Relaxed structures: Mg3Zn5O8

The Mg and Zn atoms of Mg3Zn5O8 were arranged in different patterns on the sites that they share. All patterns used one cell of 16 atoms with 8 of these sites, and the atoms and the lattice relaxed.

Mg3Zn5O8 (P3m1), P3m1 order with 12% unlike pairs, relaxed in PBEsol (Quantum ESPRESSO):
{"group": "P3m1", "cell": {"a": 3.254, "c": 20.642}, "sites": [["Mg", "1a", 0, 0, 0.6236], ["Mg", "1c", "2/3", "1/3", 0.499], ["Mg", "1c", "2/3", "1/3", 0.7482], ["O", "1a", 0, 0, 0.2212], ["O", "1a", 0, 0, 0.4721], ["O", "1a", 0, 0, 0.7194], ["O", "1a", 0, 0, 0.9703], ["O", "1c", "2/3", "1/3", 0.0957], ["O", "1c", "2/3", "1/3", 0.3467], ["O", "1c", "2/3", "1/3", 0.5949], ["O", "1c", "2/3", "1/3", 0.8444], ["Zn", "1a", 0, 0, 0.1249], ["Zn", "1a", 0, 0, 0.3762], ["Zn", "1a", 0, 0, 0.8742], ["Zn", "1c", "2/3", "1/3", 0.2504], ["Zn", "1c", "2/3", "1/3", 0.9994]]}

Mg3Zn5O8 (P3m1), P3m1 order with 38% unlike pairs, relaxed in PBEsol (Quantum ESPRESSO):
{"group": "P3m1", "cell": {"a": 3.255, "c": 20.612}, "sites": [["Mg", "1a", 0, 0, 0.3744], ["Mg", "1a", 0, 0, 0.6241], ["Mg", "1c", "2/3", "1/3", 0.9992], ["O", "1a", 0, 0, 0.2218], ["O", "1a", 0, 0, 0.4707], ["O", "1a", 0, 0, 0.7205], ["O", "1a", 0, 0, 0.9719], ["O", "1c", "2/3", "1/3", 0.0955], ["O", "1c", "2/3", "1/3", 0.3471], ["O", "1c", "2/3", "1/3", 0.5967], ["O", "1c", "2/3", "1/3", 0.8467], ["Zn", "1a", 0, 0, 0.1255], ["Zn", "1a", 0, 0, 0.876], ["Zn", "1c", "2/3", "1/3", 0.2511], ["Zn", "1c", "2/3", "1/3", 0.5009], ["Zn", "1c", "2/3", "1/3", 0.7505]]}

Mg3Zn5O8 (P3m1), P3m1 order with 25% unlike pairs, relaxed in PBEsol (Quantum ESPRESSO):
{"group": "P3m1", "cell": {"a": 3.254, "c": 20.631}, "sites": [["Mg", "1a", 0, 0, 0.1244], ["Mg", "1a", 0, 0, 0.6241], ["Mg", "1c", "2/3", "1/3", 0.4992], ["O", "1a", 0, 0, 0.2208], ["O", "1a", 0, 0, 0.4722], ["O", "1a", 0, 0, 0.7203], ["O", "1a", 0, 0, 0.9718], ["O", "1c", "2/3", "1/3", 0.0971], ["O", "1c", "2/3", "1/3", 0.347], ["O", "1c", "2/3", "1/3", 0.5951], ["O", "1c", "2/3", "1/3", 0.8465], ["Zn", "1a", 0, 0, 0.3763], ["Zn", "1a", 0, 0, 0.8756], ["Zn", "1c", "2/3", "1/3", 0.0011], ["Zn", "1c", "2/3", "1/3", 0.2508], ["Zn", "1c", "2/3", "1/3", 0.7503]]}
